Cubic Si3NbN4 from first principles

Si3NbN4 was modelled from Ti3NbN4 (Pm-3m; itself made from TiN by substitution) by replacing Ti by Si.

Our DFT code relaxed the cell in PBEsol, with our DFT code's soft PAW datasets, plane waves to 420 eV, Gaussian smearing of 0.1 eV. A copy was also relaxed with the machine-learned potential PET-OMat-S and r2SCAN (our DFT code).

Computing times, on virtual CPUs of a shared Intel Xeon (Granite Rapids) server
Method | k-points | One run
PBEsol (our DFT code) | 10×10×10 | 16 s on 1 CPU
r2SCAN (our DFT code) | 10×10×10 | 36 s on 1 CPU
PET-OMat-S | n/a | under 1 s on 1 CPU
One run is the wall time to compute the 8-atom cell from scratch, at fixed geometry with those k-points, plus any analysis of its bands, orbitals and charges, which differs between methods.

A machine-learned potential finds that this structure, once disturbed, distorts and gains at least 579 meV per atom. The density of states is a broadened average over interpolated bands, and can be 20% or more from the value at the Fermi level itself.

The crystal is cubic (Pm-3m). Its primitive cell in fractional coordinates:
a, b, c = 4.281, 4.281, 4.281 Å; α, β, γ = 90°, 90°, 90°
N 0.5 0 0
N 0 0 0.5
N 0.5 0.5 0.5
N 0 0.5 0
Si 0 0.5 0.5
Si 0.5 0.5 0
Si 0.5 0 0.5
Nb 0 0 0

Formation energy (eV/atom): PBEsol gives −0.005, PET-OMat-S gives 0.173, r2SCAN gives 0.240
Volume per atom (Å³): PBEsol gives 9.81, PET-OMat-S gives 10.19, r2SCAN gives 10.02
Bulk modulus (GPa): PBEsol gives 206, PET-OMat-S gives 171, r2SCAN gives 200
Density of states at E_F (states/eV per atom): PBEsol gives 0.42, r2SCAN gives 0.41
Shear modulus (GPa): PBEsol gives 75, PET-OMat-S gives 60, r2SCAN gives 74

It has no band gap in PBEsol, and the states at the Fermi level are mainly Nb d and Si s. Local-orbital PBEsol in the program SIESTA disagrees on the formation energy, giving −0.222 eV/atom. The tight-binding model GFN1-xTB has no result, as it failed a test of convergence.

At 0 K, PBEsol finds it unstable, with imaginary vibration at the zone centre (down to 322i cm⁻¹).